Crystal record: Ca3Zr3In2C2 (P-4m2)

Ca3Zr3In2C2 was built from Sr3Hf3In2C2 (P-4m2; itself made from Y3InC by substitution) by replacing Hf by Zr, then replacing Sr by Ca.

Method
The geometry is from r2SCAN (VASP, 520 eV cutoff) under symmetry constraints. Single-point runs followed with revTPSS (VASP). Values from PBEsol (VASP) and the machine-learned potential MACE-MPA-0 follow a separate relaxation.

Computing times, on virtual CPUs of a shared Intel Xeon server
Method | k-points | One run
r2SCAN (VASP) | 6×6×3 | not given
r2SCAN (GPAW) | 6×6×3 | 9.2 min on 8 CPUs
PBEsol (VASP) | 6×6×3 | not given
revTPSS (VASP) | 6×6×3 | not given
MACE-MPA-0 | n/a | under 1 s on 1 CPU
One run is the wall time to compute the 10-atom cell from scratch, at fixed geometry with those k-points, plus any analysis of its bands, orbitals and charges, which differs between methods.

The formation energy's elemental references include diamond-cubic C. The density of states is a broadened average over interpolated bands, and can be 20% or more from the value at the Fermi level itself.

Properties
Method | Formation energy (eV/atom) | Volume per atom (Å³) | Density of states at E_F (states/eV per atom)
r2SCAN | −0.395 | 21.53 | 0.28
PBEsol | −0.291 | 20.90 | 0.38
MACE-MPA-0 | −0.266 | 21.48 | n/a
revTPSS | n/a | n/a | 0.35

It has no band gap in r2SCAN.

Stability
At 0 K, MACE-MPA-0 finds it unstable, with imaginary vibration at the zone centre (down to 184i cm⁻¹).

Structure
The crystal is tetragonal (P-4m2). Its primitive cell in POSCAR format:
Ca3Zr3In2C2
1.0
4.7341 0 0
0 4.7341 0
0 0 9.6065
C Ca In Zr
2 3 2 3
Direct
0.5 0.5 0.2297
0.5 0.5 0.7703
0 0.5 0.2562
0.5 0 0.7438
0.5 0.5 0.5
0 0 0
0 0 0.5
0.5 0 0.2409
0.5 0.5 0
0 0.5 0.7591